Magnetic moments of Mg7IrCo4 (Cm)

The starting structure is that of Ir5Sn7 (I4mm), with the Ir on one of its sites replaced by Co, and Sn replaced by Mg.

VASP relaxed the atoms and the lattice in PBE, with PBE PAW potentials (Mg, Co, Ir), a 520 eV cutoff, Gaussian smearing of 0.1 eV and 4×4×3 k-points along the computed cell's own vectors. The spins are collinear and spin–orbit coupling is left out, so no moment has an orbital part. An atom's moment is the part within a sphere round it, so the atoms' moments needn't add up to the cell's. In a test, such moments on V to Ni lay typically 0.2 to 0.4 μB from measured ordered moments. In a test, a search of spin orders like the one below ended with antiparallel spins for three in four known antiferromagnets, and with parallel ones for seven in eight ferromagnets.

Computing times, on virtual CPUs of a shared Intel Xeon server
Method | k-points | Work | Runs | Total CPU time
PBE (VASP) | 4×4×3 | 1 cell of 24 atoms, relaxed | 10 | 3.9 h
A total includes any relaxation, mostly from another method's geometry, and further runs for band edges, spin states, other properties or references, whose cells and meshes can differ.

The PBE formation energy is against the pure elements, each relaxed by the same method, and has no fitted corrections. In a test on known compounds, such values lay typically 0.05 eV per atom from measured enthalpies, and over 0.18 in one case of ten.

The crystal is monoclinic (Cm). Its 24-atom cell in fractional coordinates:
a, b, c = 6.764, 6.764, 10.485 Å; α, β, γ = 79.11°, 100.89°, 103.93°
Mg 0.6255 0.9478 0.6213
Mg 0.4013 0.1563 0.8389
Mg 0.0522 0.3745 0.6213
Mg 0.8437 0.5987 0.8389
Mg 0.3234 0.6766 0.8139
Mg 0.5657 0.4343 0.5688
Mg 0.0685 0.9315 0.5678
Mg 0.1255 0.4478 0.1213
Mg 0.9013 0.6563 0.3389
Mg 0.5522 0.8745 0.1213
Mg 0.3437 0.0987 0.3389
Mg 0.8234 0.1766 0.3139
Mg 0.0657 0.9343 0.0688
Mg 0.5685 0.4315 0.0678
Co 0.3051 0.6949 0.5076
Co 0.1034 0.2959 0.9039
Co 0.7041 0.8966 0.9039
Co 0.0005 0.9995 0.8031
Co 0.8051 0.1949 0.0076
Co 0.6034 0.7959 0.4039
Co 0.2041 0.3966 0.4039
Co 0.5005 0.4995 0.3031
Ir 0.7636 0.2364 0.7679
Ir 0.2636 0.7364 0.2679

Spin moments in μB, in the same order of atoms:
PBE: 0.00 0.01 0.00 0.01 0.01 −0.01 0.00 0.00 −0.01 0.00 −0.01 −0.01 0.01 0.00 1.40 −1.36 −1.36 −1.39 −1.40 1.36 1.36 1.40 −0.27 0.27

Net spin moment of the 24-atom cell: PBE gives 0.00 μB
Formation energy: PBE gives 0.129 eV/atom
Volume: PBE gives 18.83 Å³ per atom

In PBE the state given has antiparallel spins that cancel, and no gap or one of under 0.1 eV. Its spins started with sizes of 2.5 μB on Co. The cell was doubled to hold this order. The crystal was first relaxed from a start with parallel spins, and two other patterns of signs were then tried at that geometry. The lower lay 20 meV per atom of Co below the first state, so it was relaxed in its turn and is the one given. The first had parallel spins, with a net moment of 10.34 μB for this cell. An order that wasn't tried may lie lower. The relaxation kept the symmetry of the atoms and their starting spins. Any distortions of under 0.02 Å were then averaged out. The crystal started in the space group I4mm and ended in Cm. That change may belong to this one state at 0 K, and need not be seen in a sample.

As the formation energy is positive, the crystal is unstable against its elements in this method.